Relaxed structures: InGaAl2O6

In InGaAl2O6, every O atom was replaced by S or Se. Each began in the structure of InGaAl2O6, and the atoms and the lattice relaxed within its symmetry.

InGaAl2S6 (R3), relaxed in PBE (Quantum ESPRESSO):
{"group": "R3", "cell": {"a": 6.252, "c": 16.948}, "sites": [["Al", "3a", 0, 0, 0.3447], ["Al", "3a", 0, 0, 0.6548], ["Ga", "3a", 0, 0, 0.8617], ["In", "3a", 0, 0, 0.1374], ["S", "9b", 0.0057, 0.6939, 0.253], ["S", "9b", 0.0539, 0.357, 0.4141]]}

InGaAl2Se6 (R3), relaxed in PBE (Quantum ESPRESSO):
{"group": "R3", "cell": {"a": 6.625, "c": 17.96}, "sites": [["Al", "3a", 0, 0, 0.3445], ["Al", "3a", 0, 0, 0.6559], ["Ga", "3a", 0, 0, 0.1361], ["In", "3a", 0, 0, 0.8639], ["Se", "9b", 0.0236, 0.3876, 0.9187], ["Se", "9b", 0.0307, 0.6751, 0.4145]]}
